Relaxed structures: Se

A uniaxial stress strained pure Se along [11-20]. Positive strain is tensile. The atoms and the rest of the lattice relaxed, so that the only stress is the imposed one.

Se (P3221), -1.6% uniaxial strain along [11-20], relaxed in PBE+D3(BJ) (Quantum ESPRESSO):
{"group": "C2", "cell": {"a": 7.026, "b": 3.975, "c": 5.161, "beta": 90.38}, "sites": [["Se", "2a", 0, 0.7473, 0], ["Se", "4c", 0.1247, 0.1264, 0.6667]]}

Se (P3221), +0.8% uniaxial strain along [11-20], relaxed in PBE+D3(BJ) (Quantum ESPRESSO):
{"group": "C2", "cell": {"a": 6.983, "b": 4.072, "c": 5.136, "beta": 90.22}, "sites": [["Se", "2a", 0, 0.2482, 0], ["Se", "4c", 0.1249, 0.8759, 0.3335]]}

Se (P3221), +1.6% uniaxial strain along [11-20], relaxed in PBE+D3(BJ) (Quantum ESPRESSO):
{"group": "C2", "cell": {"a": 6.968, "b": 4.104, "c": 5.128, "beta": 90.39}, "sites": [["Se", "2a", 0, 0.2468, 0], ["Se", "4c", 0.125, 0.8766, 0.3334]]}

Se (P3221), +1.6% uniaxial strain along [11-20], other dimensions held, relaxed in PBE+D3(BJ) (Quantum ESPRESSO):
{"group": "C2", "cell": {"a": 6.997, "b": 4.104, "c": 5.145, "beta": 90.0}, "sites": [["Se", "2a", 0, 0.7548, 0], ["Se", "4c", 0.1244, 0.1226, 0.6671]]}
